Relaxed structures: YIn5AlN7

Biaxial strain was applied to YIn5AlN7 in the (0001) plane. Positive strain is tensile. The atoms and the rest of the lattice relaxed, so that the only stress is the imposed one.

YIn5AlN7 (R3m), -1% biaxial strain in the (0001) plane, relaxed in r2SCAN (VASP):
{"group": "R3m", "cell": {"a": 3.241, "c": 56.071}, "sites": [["Al", "3a", 0, 0, 0.2862], ["In", "3a", 0, 0, 0.1428], ["In", "3a", 0, 0, 0.4276], ["In", "3a", 0, 0, 0.5749], ["In", "3a", 0, 0, 0.7125], ["In", "3a", 0, 0, 0.9974], ["N", "3a", 0, 0, 0.07], ["N", "3a", 0, 0, 0.2173], ["N", "3a", 0, 0, 0.3549], ["N", "3a", 0, 0, 0.5003], ["N", "3a", 0, 0, 0.6389], ["N", "3a", 0, 0, 0.7852], ["N", "3a", 0, 0, 0.9333], ["Y", "3a", 0, 0, 0.8588]]}

YIn5AlN7 (R3m), -1% biaxial strain in the (0001) plane, relaxed in PBEsol (VASP):
{"group": "R3m", "cell": {"a": 3.234, "c": 55.846}, "sites": [["Al", "3a", 0, 0, 0.286], ["In", "3a", 0, 0, 0.143], ["In", "3a", 0, 0, 0.4277], ["In", "3a", 0, 0, 0.5747], ["In", "3a", 0, 0, 0.7125], ["In", "3a", 0, 0, 0.9973], ["N", "3a", 0, 0, 0.0701], ["N", "3a", 0, 0, 0.2171], ["N", "3a", 0, 0, 0.3549], ["N", "3a", 0, 0, 0.5006], ["N", "3a", 0, 0, 0.6388], ["N", "3a", 0, 0, 0.7854], ["N", "3a", 0, 0, 0.9332], ["Y", "3a", 0, 0, 0.8588]]}

YIn5AlN7 (R3m), +1% biaxial strain in the (0001) plane, relaxed in r2SCAN (VASP):
{"group": "R3m", "cell": {"a": 3.306, "c": 55.511}, "sites": [["Al", "3a", 0, 0, 0.2861], ["In", "3a", 0, 0, 0.1428], ["In", "3a", 0, 0, 0.4276], ["In", "3a", 0, 0, 0.5748], ["In", "3a", 0, 0, 0.7126], ["In", "3a", 0, 0, 0.9974], ["N", "3a", 0, 0, 0.0701], ["N", "3a", 0, 0, 0.2172], ["N", "3a", 0, 0, 0.355], ["N", "3a", 0, 0, 0.5004], ["N", "3a", 0, 0, 0.639], ["N", "3a", 0, 0, 0.7852], ["N", "3a", 0, 0, 0.9332], ["Y", "3a", 0, 0, 0.8588]]}

YIn5AlN7 (R3m), +1% biaxial strain in the (0001) plane, relaxed in PBEsol (VASP):
{"group": "R3m", "cell": {"a": 3.299, "c": 55.248}, "sites": [["Al", "3a", 0, 0, 0.286], ["In", "3a", 0, 0, 0.143], ["In", "3a", 0, 0, 0.4278], ["In", "3a", 0, 0, 0.5745], ["In", "3a", 0, 0, 0.7126], ["In", "3a", 0, 0, 0.9974], ["N", "3a", 0, 0, 0.0702], ["N", "3a", 0, 0, 0.2169], ["N", "3a", 0, 0, 0.355], ["N", "3a", 0, 0, 0.5006], ["N", "3a", 0, 0, 0.6389], ["N", "3a", 0, 0, 0.7854], ["N", "3a", 0, 0, 0.933], ["Y", "3a", 0, 0, 0.8588]]}

YIn5AlN7 (R3m), +2% biaxial strain in the (0001) plane, relaxed in r2SCAN (VASP):
{"group": "R3m", "cell": {"a": 3.339, "c": 55.236}, "sites": [["Al", "3a", 0, 0, 0.7139], ["In", "3a", 0, 0, 0.0025], ["In", "3a", 0, 0, 0.2874], ["In", "3a", 0, 0, 0.4253], ["In", "3a", 0, 0, 0.5723], ["In", "3a", 0, 0, 0.8572], ["N", "3a", 0, 0, 0.0669], ["N", "3a", 0, 0, 0.2148], ["N", "3a", 0, 0, 0.361], ["N", "3a", 0, 0, 0.4996], ["N", "3a", 0, 0, 0.645], ["N", "3a", 0, 0, 0.7829], ["N", "3a", 0, 0, 0.9299], ["Y", "3a", 0, 0, 0.1413]]}

YIn5AlN7 (R3m), +2% biaxial strain in the (0001) plane, relaxed in PBEsol (VASP):
{"group": "R3m", "cell": {"a": 3.332, "c": 54.952}, "sites": [["Al", "3a", 0, 0, 0.714], ["In", "3a", 0, 0, 0.0026], ["In", "3a", 0, 0, 0.2874], ["In", "3a", 0, 0, 0.4255], ["In", "3a", 0, 0, 0.5722], ["In", "3a", 0, 0, 0.857], ["N", "3a", 0, 0, 0.067], ["N", "3a", 0, 0, 0.2146], ["N", "3a", 0, 0, 0.3611], ["N", "3a", 0, 0, 0.4993], ["N", "3a", 0, 0, 0.645], ["N", "3a", 0, 0, 0.7832], ["N", "3a", 0, 0, 0.9298], ["Y", "3a", 0, 0, 0.1413]]}

YIn5AlN7 (R3m), +2% biaxial strain in the (0001) plane, other dimensions held, relaxed in r2SCAN (VASP):
{"group": "R3m", "cell": {"a": 3.339, "c": 55.789}, "sites": [["Al", "3a", 0, 0, 0.7139], ["In", "3a", 0, 0, 0.0025], ["In", "3a", 0, 0, 0.2874], ["In", "3a", 0, 0, 0.4253], ["In", "3a", 0, 0, 0.5723], ["In", "3a", 0, 0, 0.8572], ["N", "3a", 0, 0, 0.0669], ["N", "3a", 0, 0, 0.2147], ["N", "3a", 0, 0, 0.361], ["N", "3a", 0, 0, 0.4996], ["N", "3a", 0, 0, 0.645], ["N", "3a", 0, 0, 0.783], ["N", "3a", 0, 0, 0.9299], ["Y", "3a", 0, 0, 0.1413]]}

YIn5AlN7 (R3m), +2% biaxial strain in the (0001) plane, other dimensions held, relaxed in PBEsol (VASP):
{"group": "R3m", "cell": {"a": 3.332, "c": 55.545}, "sites": [["Al", "3a", 0, 0, 0.714], ["In", "3a", 0, 0, 0.0026], ["In", "3a", 0, 0, 0.2874], ["In", "3a", 0, 0, 0.4256], ["In", "3a", 0, 0, 0.5722], ["In", "3a", 0, 0, 0.857], ["N", "3a", 0, 0, 0.067], ["N", "3a", 0, 0, 0.2146], ["N", "3a", 0, 0, 0.3611], ["N", "3a", 0, 0, 0.4993], ["N", "3a", 0, 0, 0.645], ["N", "3a", 0, 0, 0.7832], ["N", "3a", 0, 0, 0.9298], ["Y", "3a", 0, 0, 0.1413]]}
